Magnetic moments of Cr8Fe3Ge3Si2 (Pm-3m)

The starting structure is that of Fe11Si5 (Pm-3m), with the Fe on one of its sites replaced by Cr, and the Si on one of its sites replaced by Ge.

Method
VASP relaxed the atoms and the lattice in PBE, with PBE PAW potentials (Si, Cr_pv, Fe_pv, Ge_d), a 520 eV cutoff, Gaussian smearing of 0.1 eV and 5×5×5 k-points along the computed cell's own vectors. The spins are collinear and spin–orbit coupling is left out, so no moment has an orbital part. An atom's moment is the part within a sphere round it, so the atoms' moments needn't add up to the cell's. In a test, such moments on V to Ni lay typically 0.2 to 0.4 μB from measured ordered moments. In a test, a search of spin orders like the one below ended with antiparallel spins for three in four known antiferromagnets, and with parallel ones for seven in eight ferromagnets.

Computing times, on virtual CPUs of a shared server
Method | k-points | Work | Runs | Total CPU time
PBE (VASP) | 5×5×5 | 1 cell of 16 atoms, relaxed | 8 | 98 min
A total includes any relaxation, mostly from another method's geometry, and further runs for band edges, spin states, other properties or references, whose cells and meshes can differ.

The PBE formation energy is against the pure elements, each relaxed by the same method, and has no fitted corrections. In a test on known compounds, such values lay typically 0.05 eV per atom from measured enthalpies, and over 0.18 in one case of ten. It doesn't show whether the crystal is stable against other compounds.

Structure
The crystal is cubic (Pm-3m). Its 16-atom cell in extended XYZ format, in Å:
16
Lattice="5.8261 0 0 0 5.8261 0 0 0 5.8261" pbc="T T T"
Si 2.913 2.913 2.913
Si 0 0 0
Cr 1.453 4.373 4.373
Cr 4.373 1.453 4.373
Cr 4.373 4.373 4.373
Cr 4.373 4.373 1.453
Cr 4.373 1.453 1.453
Cr 1.453 1.453 4.373
Cr 1.453 4.373 1.453
Cr 1.453 1.453 1.453
Fe 2.913 0 0
Fe 0 0 2.913
Fe 0 2.913 0
Ge 0 2.913 2.913
Ge 2.913 0 2.913
Ge 2.913 2.913 0

Spin moments in μB, in the same order of atoms:
PBE: −0.05 −0.08 1.31 1.31 1.31 1.31 1.31 1.31 1.31 1.31 −2.51 −2.51 −2.51 −0.06 −0.06 −0.06

Results
Net spin moment of the 16-atom cell: PBE gives 3.16 μB
Formation energy: PBE gives 0.017 eV/atom
Volume: PBE gives 12.36 Å³ per atom

In PBE the state given has antiparallel spins that don't cancel, and no gap or one of under 0.1 eV. Its spins started with sizes of 3 μB on Cr and 3 μB on Fe. The crystal was first relaxed from a start with parallel spins, and two other patterns of signs were then tried at that geometry. The lower lay 35 meV per atom of Cr or Fe below the first state, so it was relaxed in its turn and is the one given. The first had parallel spins, with a net moment of 14.19 μB for this cell. An order that wasn't tried may lie lower. The relaxation kept the symmetry of the atoms and their starting spins. Any distortions of under 0.02 Å were then averaged out.